Relaxed structures: LiCdAs

Films of LiCdAs with (110) faces were cut to different thicknesses. Each has the bulk's composition, and bare surfaces. The in-plane lattice was held at the bulk's, and all atoms relaxed.

LiCdAs (F-43m), relaxed in PBE (VASP):
{"group": "F-43m", "cell": {"a": 6.342}, "sites": [["As", "4c", 0.25, 0.25, 0.25], ["Cd", "4a", 0, 0, 0], ["Li", "4b", 0, 0, 0.5]]}

The (110) surface of LiCdAs (F-43m), 4.5 Å film, relaxed in PBE (VASP):
6
Lattice="6.3415 0 0 0 4.4841 0 0 0 15.2375" pbc="T T F"
As 4.696 0 6.36
Li 6.208 2.242 6.512
Cd 3.364 2.242 6.979
Cd 0.193 0 8.258
Li 3.038 0 8.726
As 1.525 2.242 8.877

The (110) surface of LiCdAs (F-43m), 6.7 Å film, relaxed in PBE (VASP):
9
Lattice="6.3415 0 0 0 4.4841 0 0 0 17.475" pbc="T T F"
As 4.796 0 6.315
Li 6.286 2.242 6.529
Cd 3.458 2.242 6.887
Li 3.018 0 8.737
Cd 6.076 0 8.737
As 1.461 2.242 8.737
Cd 3.458 2.242 10.588
Li 6.286 2.242 10.946
As 4.796 0 11.16

The (110) surface of LiCdAs (F-43m), 8.9 Å film, relaxed in PBE (VASP):
12
Lattice="6.3415 0 0 0 4.4841 0 0 0 19.7124" pbc="T T F"
As 4.8 0 6.342
Li 6.3 2.242 6.534
Cd 3.469 2.242 6.909
Li 3.081 0 8.749
Cd 6.211 0 8.661
As 1.504 2.242 8.723
As 4.675 0 10.989
Li 6.252 2.242 10.963
Cd 3.04 2.242 11.051
Cd 0.299 0 12.804
Li 3.129 0 13.179
As 1.63 2.242 13.371

The (110) surface of LiCdAs (F-43m), 11.2 Å film, relaxed in PBE (VASP):
15
Lattice="6.3415 0 0 0 4.4841 0 0 0 21.9499" pbc="T T F"
As 4.813 0 6.316
Li 6.313 2.242 6.522
Cd 3.492 2.242 6.914
Cd 6.208 0 8.649
As 1.51 2.242 8.728
Li 3.09 0 8.76
As 4.724 0 10.975
Cd 3.134 2.242 10.975
Li 6.293 2.242 10.975
Li 3.09 0 13.19
As 1.51 2.242 13.222
Cd 6.208 0 13.301
Cd 3.492 2.242 15.036
Li 6.313 2.242 15.428
As 4.813 0 15.634
